Relaxed structures: CaMgAuIn

Films of CaMgAuIn with (110) faces were cut to different thicknesses. Each has the bulk's composition, and bare surfaces. Indices refer to the conventional cell of the ordered crystal (C2/m). The in-plane lattice was held at the bulk's, and all atoms relaxed.

CaMgAuIn (C2/m), relaxed in PBEsol:
{"group": "C2/m", "cell": {"a": 10.473, "b": 4.487, "c": 7.924, "beta": 91.46}, "sites": [["Au", "4i", 0.2242, 0, 0.7521], ["Ca", "4i", 0.0645, 0, 0.2565], ["In", "4i", 0.1404, 0.5, 0.5548], ["Mg", "4i", 0.1521, 0.5, 0.9423]]}

CaMgAuIn (C2/m), relaxed in r2SCAN+SOC:
{"group": "C2/m", "cell": {"a": 10.565, "b": 4.505, "c": 7.952, "beta": 91.46}, "sites": [["Au", "4i", 0.2243, 0, 0.7526], ["Ca", "4i", 0.0633, 0, 0.2552], ["In", "4i", 0.1416, 0.5, 0.5548], ["Mg", "4i", 0.1553, 0.5, 0.9416]]}

The (110) surface of CaMgAuIn (C2/m), 4.1 Å film, relaxed in r2SCAN:
8
Lattice="7.9749 -0.0069 0 -0.1369 5.7434 0 0 0 15.9665" pbc="T T F"
Ca 1.319 3.755 6.523
Mg 7.14 0.707 6.735
Au 1.841 0.886 6.946
In 4.129 5.356 7.401
In 3.575 2.56 8.566
Au 6 1.286 9.021
Mg 0.701 1.465 9.232
Ca 6.385 4.16 9.444

The (110) surface of CaMgAuIn (C2/m), 4.1 Å film, relaxed in PBEsol:
8
Lattice="7.9241 -0.002 0 -0.1326 5.6952 0 0 0 15.9665" pbc="T T F"
Ca 1.282 3.72 6.556
Mg 7.088 0.708 6.717
Au 1.835 0.873 6.953
In 4.106 5.306 7.424
In 3.553 2.548 8.543
Au 5.957 1.286 9.014
Mg 0.704 1.451 9.25
Ca 6.378 4.134 9.411

The (110) surface of CaMgAuIn (C2/m), 4.1 Å film, relaxed in r2SCAN+SOC:
8
Lattice="7.9516 -0.0025 0 -0.1333 5.7408 0 0 0 15.9665" pbc="T T F"
Ca 1.342 3.758 6.503
Mg 7.129 0.713 6.735
Au 1.839 0.893 6.954
In 4.123 5.365 7.393
In 3.563 2.551 8.574
Au 5.98 1.282 9.013
Mg 0.691 1.463 9.231
Ca 6.344 4.158 9.464

The (110) surface of CaMgAuIn (C2/m), 8.2 Å film, relaxed in r2SCAN:
16
Lattice="7.9749 -0.0069 0 -0.1369 5.7434 0 0 0 20.0907" pbc="T T F"
In 4.347 0.492 6.588
Mg 7.385 0.767 6.666
Au 1.873 1.512 7.188
Ca 5.7 3.389 7.783
Ca 1.82 4.407 8.126
Au 5.987 0.417 8.994
Mg 0.356 1.624 9.469
In 3.49 1.691 9.532
In 4.216 4.442 10.559
Mg 7.349 4.51 10.622
Au 1.719 5.716 11.096
Ca 5.886 1.726 11.965
Ca 2.005 2.745 12.307
Au 5.832 4.621 12.903
Mg 0.321 5.366 13.425
In 3.358 5.641 13.503

The (110) surface of CaMgAuIn (C2/m), 8.2 Å film, relaxed in PBEsol:
16
Lattice="7.9241 -0.002 0 -0.1326 5.6952 0 0 0 20.0907" pbc="T T F"
In 4.309 0.465 6.609
Mg 7.353 0.732 6.665
Au 1.868 1.531 7.201
Ca 5.676 3.349 7.797
Ca 1.809 4.395 8.163
Au 5.941 0.417 8.988
Mg 0.352 1.631 9.481
In 3.464 1.686 9.538
In 4.196 4.4 10.553
Mg 7.308 4.455 10.61
Au 1.719 5.669 11.102
Ca 5.851 1.692 11.927
Ca 1.984 2.738 12.294
Au 5.792 4.556 12.89
Mg 0.307 5.354 13.426
In 3.351 5.621 13.482

The (110) surface of CaMgAuIn (C2/m), 8.2 Å film, relaxed in r2SCAN+SOC:
16
Lattice="7.9516 -0.0025 0 -0.1333 5.7408 0 0 0 20.0907" pbc="T T F"
In 4.344 0.521 6.562
Mg 7.376 0.778 6.667
Au 1.882 1.523 7.201
Ca 5.684 3.394 7.777
Ca 1.826 4.418 8.13
Au 5.962 0.41 8.985
Mg 0.353 1.614 9.465
In 3.485 1.691 9.527
In 4.202 4.444 10.564
Mg 7.333 4.52 10.626
Au 1.725 5.725 11.106
Ca 5.861 1.717 11.96
Ca 2.003 2.741 12.314
Au 5.804 4.611 12.89
Mg 0.311 5.357 13.424
In 3.342 5.614 13.528

The (110) surface of CaMgAuIn (C2/m), 12.4 Å film, relaxed in r2SCAN:
24
Lattice="7.9749 -0.0069 0 -0.1369 5.7434 0 0 0 24.2149" pbc="T T F"
In 4.346 0.481 6.543
Mg 7.4 0.682 6.645
Au 1.872 1.462 7.195
Ca 5.73 3.338 7.794
Ca 1.839 4.372 8.166
Au 5.958 0.367 8.951
Mg 0.367 1.556 9.471
In 3.465 1.681 9.524
In 4.241 4.437 10.623
Mg 7.354 4.503 10.689
Au 1.749 5.717 11.174
Ca 5.833 1.555 11.858
Ca 1.874 2.796 12.357
Au 5.821 4.377 13.041
Mg 0.216 5.591 13.526
In 3.329 5.658 13.592
In 4.242 2.67 14.691
Mg 7.34 2.795 14.744
Au 1.749 3.984 15.264
Ca 5.731 5.722 16.049
Ca 1.977 1.013 16.421
Au 5.835 2.889 17.02
Mg 0.307 3.669 17.57
In 3.361 3.87 17.672

The (110) surface of CaMgAuIn (C2/m), 12.4 Å film, relaxed in PBEsol:
24
Lattice="7.9241 -0.002 0 -0.1326 5.6952 0 0 0 24.2149" pbc="T T F"
In 4.308 0.462 6.572
Mg 7.365 0.654 6.664
Au 1.866 1.481 7.226
Ca 5.7 3.303 7.822
Ca 1.833 4.359 8.213
Au 5.912 0.368 8.964
Mg 0.357 1.57 9.502
In 3.444 1.673 9.543
In 4.219 4.388 10.632
Mg 7.312 4.451 10.691
Au 1.749 5.674 11.179
Ca 5.789 1.536 11.853
Ca 1.871 2.783 12.362
Au 5.779 4.341 13.035
Mg 0.216 5.564 13.523
In 3.309 5.626 13.583
In 4.217 2.647 14.672
Mg 7.304 2.749 14.713
Au 1.749 3.952 15.251
Ca 5.696 5.655 16.002
Ca 1.96 1.016 16.393
Au 5.795 2.838 16.989
Mg 0.296 3.666 17.551
In 3.353 3.858 17.643

The (110) surface of CaMgAuIn (C2/m), 12.4 Å film, relaxed in r2SCAN+SOC:
24
Lattice="7.9516 -0.0025 0 -0.1333 5.7408 0 0 0 24.2149" pbc="T T F"
In 4.334 0.51 6.535
Mg 7.385 0.701 6.649
Au 1.873 1.483 7.205
Ca 5.717 3.343 7.801
Ca 1.838 4.386 8.173
Au 5.938 0.364 8.946
Mg 0.366 1.547 9.471
In 3.459 1.677 9.524
In 4.23 4.435 10.625
Mg 7.334 4.515 10.694
Au 1.754 5.723 11.179
Ca 5.819 1.554 11.855
Ca 1.869 2.8 12.36
Au 5.8 4.371 13.036
Mg 0.22 5.579 13.521
In 3.324 5.659 13.589
In 4.228 2.677 14.691
Mg 7.321 2.807 14.744
Au 1.75 3.989 15.269
Ca 5.716 5.709 16.042
Ca 1.97 1.01 16.414
Au 5.815 2.871 17.01
Mg 0.302 3.652 17.566
In 3.353 3.844 17.68
